Crystal record: RuPd2Pt3Si3 (Amm2)

This crystal was modelled from RuPd2Ni3Si3 (Amm2; itself made from PdNiSi by substitution) by replacing Ni by Pt.

We optimised the atoms and lattice with plane-wave r2SCAN in VASP, keeping the symmetry. For comparison we relaxed it with the machine-learned potential PET-OMat-S.

Computing times, on virtual CPUs of a shared Intel Xeon server
Method | k-points | One run
r2SCAN (VASP) | 9×6×6 | not given
r2SCAN (GPAW) | 9×6×6 | 7.1 min on 8 CPUs
revTPSS (VASP) | 9×6×6 | not given
PET-OMat-S | n/a | under 1 s on 1 CPU
One run is the wall time to compute the 9-atom cell from scratch, at fixed geometry with those k-points, plus any analysis of its bands, orbitals and charges, which differs between methods.

The density of states is a broadened average over interpolated bands, and can be 20% or more from the value at the Fermi level itself.

data_RuPd2Pt3Si3
_symmetry_space_group_name_H-M 'Amm2'
_symmetry_Int_Tables_number 38
_cell_length_a 3.71
_cell_length_b 10.368
_cell_length_c 6.768
_cell_angle_alpha 90
_cell_angle_beta 90
_cell_angle_gamma 90
loop_
_atom_site_label
_atom_site_fract_x
_atom_site_fract_y
_atom_site_fract_z
Si1 0 0.1517 0.481
Si2 0.5 0 0.004
Pt1 0 0.1383 0.1221
Pt2 0 0 0.7383
Ru1 0.5 0 0.3831
Pd1 0.5 0.2844 0.3341

Property | r2SCAN | PET-OMat-S
Formation energy (eV/atom) | −0.636 | −0.609
Volume per atom (Å³) | 14.46 | 14.68
Bulk modulus (GPa) | n/a | 194
Density of states at E_F (states/eV per atom) | 0.42 | n/a

It has no band gap in r2SCAN, and the states at the Fermi level are mainly Ru d, Pt d and Pd d.

At 0 K, PET-OMat-S finds no imaginary vibration in a supercell of 72 atoms.